Crystal record: SrAu2SnGa2 (P-3m1)

This crystal was modelled from SrAu2InGa2 (P-3m1) by replacing In by Sn.

Method
Structure relaxed by r2SCAN in our DFT code. Relaxed separately: the hybrid HSE06 (our DFT code).

Computing times, on virtual CPUs of a shared AMD EPYC server
Method | k-points | One run
r2SCAN (our DFT code) | 9×9×5 | 66 s on 1 CPU
r2SCAN+D3(BJ)-ATM (our DFT code) | 9×9×5 | 39 s on 1 CPU
HSE06 (our DFT code) | 7×7×4 | 70 s on 4 CPUs
One run is the wall time to compute the 6-atom cell from scratch, at fixed geometry with those k-points, plus any analysis of its bands, orbitals and charges, which differs between methods.

The plasma energy is the unscreened one, from the bands' slopes on the Fermi surface, which was sampled on a fine grid of its own, and not on the k-mesh. It is not the plasmon's energy, which is shifted by transitions between bands. Among metals that have been measured, Drude fits to optical data mostly come within 10% of such values for simple and noble metals. They are up to about 40% lower for transition metals and their compounds, and lower still for strongly correlated ones. The mean over directions is a root mean square, and can be far from the value in any one direction: here the values in the basal plane and along c differ by a factor of up to 2.2. Spin-orbit coupling can matter with Au: in tests on metals with 5d elements, it lowered the plasma energy by 5% typically and 17% at most. The product ρλ of resistivity and mean free path follows from the Fermi surface alone, which was sampled on a fine grid of its own, and not on the k-mesh. It assumes one mean free path λ for all electrons, and gives neither ρ nor λ by itself. The smaller it is, the less resistivity a thin film's or wire's surfaces add. As a guide to real films it is rough: among metals that have been measured, fits to resistivity against thickness match it for some, and are larger for most, at times tenfold. The mean over directions is a harmonic one, and can be far from the value in any one direction: here the values in the basal plane and along c differ by a factor of up to 3.7. Spin-orbit coupling can matter with Au: in tests on W and Pt, it raised ρλ by 10 to 25%. HSE06 tends to make a metal's bands too wide and its moments too large, so a GGA is often nearer to measurement.

Structure
The crystal is trigonal (P-3m1). Its primitive cell in JSON:
{"lattice_angstrom": [[4.5012, 0.0, 0.0], [-2.2506, 3.8981, 0.0], [0.0, 0.0, 7.749]], "species": ["Ga", "Ga", "Sr", "Sn", "Au", "Au"], "fractional": [[0.3333, 0.6667, 0.7353], [0.6667, 0.3333, 0.2647], [0.0, 0.0, 0.0], [0.0, 0.0, 0.5], [0.3333, 0.6667, 0.2908], [0.6667, 0.3333, 0.7092]]}

Stability
At 0 K, PBEsol in our DFT code finds an imaginary vibration in a supercell of 192 atoms, which may only come from too few k-points, though PBEsol in the program VASP finds no imaginary vibration at the zone centre.

Properties
Property | Method and value
Formation energy (eV/atom) | r2SCAN gives −0.427, HSE06 gives −0.404
Volume per atom (Å³) | r2SCAN gives 22.66, HSE06 gives 22.79
Drude plasma energy (mean over directions), in eV | r2SCAN gives 6.39
Resistivity times mean free path, ρλ (mean over directions), in 10⁻¹⁶ Ω m² | r2SCAN gives 12.2

It has no band gap in r2SCAN. It has none in HSE06 either. PBEsol+D3(BJ) in the program GPAW disagrees on the volume per atom, giving 20.96 Å³. MS0 in the program VASP has no result, as its relaxation didn't settle in 14 steps.